Relaxed structures: GeSi4C

One point defect at a time was put into GeSi4C: C vacancy; Si-on-C antisite. The perfect cell has 24 atoms. Its lattice was held, and the atoms relaxed.

A neutral Si-on-C antisite in GeSi4C (P3m1), 24-atom cell, relaxed in PBEsol (VASP):
{"group": "P3m1", "cell": {"a": 7.21, "c": 9.034}, "sites": [["C", "3d", 0.0142, 0.5071, 0.2494], ["Ge", "1b", "1/3", "2/3", 0.5629], ["Ge", "3d", 0.3464, 0.1732, 0.5795], ["Si", "1a", 0, 0, 0.2465], ["Si", "1a", 0, 0, 0.4987], ["Si", "1b", "1/3", "2/3", 0.817], ["Si", "1c", "2/3", "1/3", 0.2012], ["Si", "1c", "2/3", "1/3", 0.9462], ["Si", "3d", 0.1718, 0.3435, 0.9286], ["Si", "3d", 0.1867, 0.3735, 0.1859], ["Si", "3d", 0.3387, 0.1693, 0.8409], ["Si", "3d", 0.5001, 0.0002, 0.4581]]}
